Relaxed structures: In6Ga2As5Sb3

In In6Ga2As5Sb3, one Sb atom in 6 (next to 1 Ga and 3 In) was replaced by Ge or Te. All runs used one cell of 32 atoms, in which the atoms and the lattice relaxed.

Ge substituting for Sb (next to 1 Ga and 3 In) in In6Ga2As5Sb3 (Pm), 1 in 6, relaxed in r2SCAN:
32
Lattice="0 -8.6222 0 8.6788 0 -0.0101 -0.0143 4.3111 12.3855" pbc="T T T"
As 4.399 -4.311 0.112
As 4.399 0 0.064
Sb 8.655 -4.311 0.218
Sb 8.65 0 0.239
In 4.319 -6.484 1.609
In 4.319 -2.138 1.609
Ga 0.018 -6.456 1.794
Ga 0.018 -2.166 1.794
As 6.559 -6.488 3.033
As 6.559 -2.134 3.033
As 2.126 -6.48 3.189
As 2.126 -2.142 3.189
Ga 2.222 -4.311 4.533
In 6.461 -4.311 4.493
Ga 2.124 0 4.631
In 6.569 0 4.591
As 4.271 0 5.946
As 4.266 -4.311 5.971
Ge 0.081 0 6.019
Sb 0.073 -4.311 6.104
In 4.361 -2.139 7.513
In 4.361 2.139 7.513
In 8.58 -1.995 7.703
In 8.58 1.995 7.703
As 6.425 -2.147 9.22
As 6.425 2.147 9.22
Sb 2.187 -2.153 9.279
Sb 2.187 2.153 9.279
In 6.452 -4.311 10.785
In 6.418 0 10.805
In 2.219 -4.311 11.019
In 2.254 0 11.025

Ge substituting for Sb (next to 1 Ga and 3 In) in In6Ga2As5Sb3 (Pm), 1 in 6, relaxed in PBEsol:
32
Lattice="0 -8.5926 0 8.6433 0 -0.0103 -0.0146 4.2963 12.3412" pbc="T T T"
As 4.384 -4.296 0.111
As 4.384 0 0.065
Sb 8.616 -4.296 0.211
Sb 8.609 0 0.239
In 4.3 -6.461 1.603
In 4.3 -2.132 1.603
Ga 0.021 -6.432 1.787
Ga 0.021 -2.161 1.787
As 6.531 -6.466 3.025
As 6.531 -2.127 3.025
As 2.12 -6.459 3.178
As 2.12 -2.134 3.178
Ga 2.214 -4.296 4.514
In 6.439 -4.296 4.484
Ga 2.121 0 4.604
In 6.539 0 4.575
As 4.254 0 5.927
As 4.25 -4.296 5.953
Ge 0.085 0 5.995
Sb 0.078 -4.296 6.09
In 4.343 -2.132 7.486
In 4.343 2.132 7.486
In 8.54 -1.986 7.675
In 8.54 1.986 7.675
Sb 2.176 -2.148 9.244
As 6.395 -2.141 9.188
Sb 2.176 2.148 9.244
As 6.395 2.141 9.188
In 6.427 -4.296 10.744
In 6.391 0 10.761
In 2.206 -4.296 10.983
In 2.244 0 10.983

Te substituting for Sb (next to 1 Ga and 3 In) in In6Ga2As5Sb3 (Pm), 1 in 6, relaxed in r2SCAN:
32
Lattice="0 -8.7896 0 8.7496 0 -0.0165 -0.0233 4.3948 12.3566" pbc="T T T"
As 4.439 -4.395 0.105
As 4.421 0 0.075
Sb 8.72 -4.395 0.243
Sb 8.725 0 0.221
In 4.356 -6.601 1.575
In 4.356 -2.189 1.575
Ga 0.037 -6.6 1.766
Ga 0.037 -2.189 1.766
As 6.624 -6.587 3.002
As 6.624 -2.203 3.002
As 2.152 -6.579 3.164
As 2.152 -2.21 3.164
Ga 2.333 0 4.401
In 6.415 0 4.421
Ga 2.266 -4.395 4.475
In 6.477 -4.395 4.478
Sb 0.073 -4.395 6.025
As 4.283 -4.395 5.953
As 4.281 0 5.984
Te 0.066 0 6.066
In 4.394 -2.213 7.493
In 4.394 2.213 7.493
In 8.635 -2.278 7.817
In 8.635 2.278 7.817
As 6.431 -2.189 9.238
As 6.431 2.189 9.238
Sb 2.237 -2.175 9.295
Sb 2.237 2.175 9.295
In 6.475 -4.395 10.784
In 6.481 0 10.796
In 2.235 -4.395 10.973
In 2.244 0 11.025

Te substituting for Sb (next to 1 Ga and 3 In) in In6Ga2As5Sb3 (Pm), 1 in 6, relaxed in PBEsol:
32
Lattice="0 -8.7307 0 8.7347 0 -0.0188 -0.0267 4.3654 12.2995" pbc="T T T"
As 4.435 -4.365 0.107
As 4.413 0 0.066
Sb 8.705 -4.365 0.235
Sb 8.707 0 0.208
In 4.351 -6.562 1.572
In 4.351 -2.169 1.572
Ga 0.034 -6.559 1.756
Ga 0.034 -2.172 1.756
As 6.612 -6.543 2.982
As 6.612 -2.188 2.982
As 2.148 -6.539 3.141
As 2.148 -2.191 3.141
Ga 2.324 0 4.402
In 6.405 0 4.405
Ga 2.26 -4.365 4.466
In 6.461 -4.365 4.455
As 4.277 -4.365 5.926
Sb 0.068 -4.365 5.99
Te 0.067 0 6.031
As 4.276 0 5.96
In 4.383 -2.2 7.463
In 4.383 2.2 7.463
In 8.621 -2.259 7.778
In 8.621 2.259 7.778
As 6.418 -2.173 9.19
As 6.418 2.173 9.19
Sb 2.232 -2.157 9.25
Sb 2.232 2.157 9.25
In 6.46 -4.365 10.73
In 6.467 0 10.748
In 2.224 -4.365 10.92
In 2.239 0 10.982
